Relaxed structures: In3AlO6

One point defect at a time was put into In3AlO6: Al vacancy; In-on-Al antisite; Al interstitial. The perfect cell has 40 atoms. Its lattice was held, and the atoms relaxed.

A neutral In-on-Al antisite in In3AlO6 (R3), 40-atom cell, relaxed in PBE (Quantum ESPRESSO):
{"group": "R3", "cell": {"a": 10.766, "c": 14.224}, "sites": [["Al", "9b", 0.1669, 0.3344, 0.9835], ["In", "3a", 0, 0, 0.1429], ["In", "3a", 0, 0, 0.358], ["In", "3a", 0, 0, 0.6451], ["In", "3a", 0, 0, 0.8669], ["In", "9b", 0.0063, 0.5021, 0.8624], ["In", "9b", 0.1663, 0.8321, 0.4746], ["In", "9b", 0.1691, 0.8287, 0.6914], ["O", "9b", 0.0003, 0.316, 0.9204], ["O", "9b", 0.003, 0.1502, 0.7513], ["O", "9b", 0.0032, 0.8168, 0.9187], ["O", "9b", 0.021, 0.8354, 0.5808], ["O", "9b", 0.0299, 0.69, 0.0748], ["O", "9b", 0.0311, 0.189, 0.0764], ["O", "9b", 0.162, 0.4719, 0.0777], ["O", "9b", 0.167, 0.1439, 0.2504]]}

A neutral Al interstitial in In3AlO6 (R3), 40-atom cell, relaxed in PBE (Quantum ESPRESSO):
{"group": "R3", "cell": {"a": 10.766, "c": 14.224}, "sites": [["Al", "3a", 0, 0, 0.4988], ["Al", "3a", 0, 0, 0.6745], ["Al", "9b", 0.0037, 0.5067, 0.6422], ["In", "3a", 0, 0, 0.09], ["In", "3a", 0, 0, 0.3113], ["In", "3a", 0, 0, 0.8787], ["In", "9b", 0.0016, 0.4994, 0.3559], ["In", "9b", 0.0036, 0.5049, 0.8608], ["In", "9b", 0.1645, 0.3356, 0.4704], ["O", "9b", 0.003, 0.1413, 0.7511], ["O", "9b", 0.0095, 0.8639, 0.585], ["O", "9b", 0.0158, 0.349, 0.582], ["O", "9b", 0.0283, 0.6854, 0.0708], ["O", "9b", 0.0405, 0.2299, 0.0718], ["O", "9b", 0.1424, 0.6735, 0.5812], ["O", "9b", 0.1503, 0.0102, 0.4235], ["O", "9b", 0.1821, 0.699, 0.9069]]}
